Crystal record: Ru2PN3 (Pm)

Ru2PN3 was derived from RuN2 (Pnnm) by replacing 25% of the N by P in an ordered pattern.

How was it computed?
The geometry is from r2SCAN (VASP, 520 eV cutoff) under symmetry constraints. Values from PBEsol (GPAW), the machine-learned potential MACE-MPA-0 and OFR2 (VASP) follow a separate relaxation.

Computing times, on virtual CPUs of a shared Intel Xeon server
Method | k-points | One run
r2SCAN (VASP) | 9×7×13 | not given
r2SCAN (GPAW) | 9×7×13 | 5.6 min on 8 CPUs
PBEsol (GPAW) | 9×7×13 | 2.6 min on 6 CPUs
OFR2 (VASP) | 9×7×13 | not given
HSE06 (VASP) | 5×4×7 | not given
MACE-MPA-0 | n/a | under 1 s on 1 CPU
One run is the wall time to compute the 6-atom cell from scratch, at fixed geometry with those k-points, plus any analysis of its bands, orbitals and charges, which differs between methods.

The formation energy's elemental references include orthorhombic P. OFR2 is an orbital-free form of r2SCAN, made for metals, which takes the density's Laplacian in place of the kinetic energy density. The density of states is a broadened average over interpolated bands, and can be 20% or more from the value at the Fermi level itself.

Where are the atoms?
The crystal is monoclinic (Pm). Its primitive cell in extended XYZ format, in Å:
6
Lattice="4.2968 0.0956 0 0.1141 5.2262 0 0 0 2.7794" pbc="T T T"
P 0.597 2.073 0
N 3.704 3.315 0
N 2.673 0.416 1.39
N 1.769 4.793 1.39
Ru 4.375 5.285 0
Ru 2.32 2.743 1.39

What does the calculation predict?
Method | Formation energy (eV/atom) | Volume per atom (Å³) | Bulk modulus (GPa) | Density of states within 0.4 eV of E_F (states/eV per atom)
r2SCAN | 0.085 | 10.40 | n/a | 0.37
PBEsol | 0.076 | 10.15 | n/a | 0.37
MACE-MPA-0 | 0.210 | 10.75 | 125 | n/a
OFR2 | 0.010 | 10.28 | n/a | 0.37

It has no band gap in r2SCAN, and the states at the Fermi level are mainly Ru d. In GPAW, r2SCAN gives a formation energy of 0.136 eV/atom.

What is known of its stability?
At 0 K, MACE-MPA-0 finds it unstable, with imaginary vibration in a supercell of 48 atoms (down to 48i cm⁻¹). In r2SCAN it is unstable against its elements.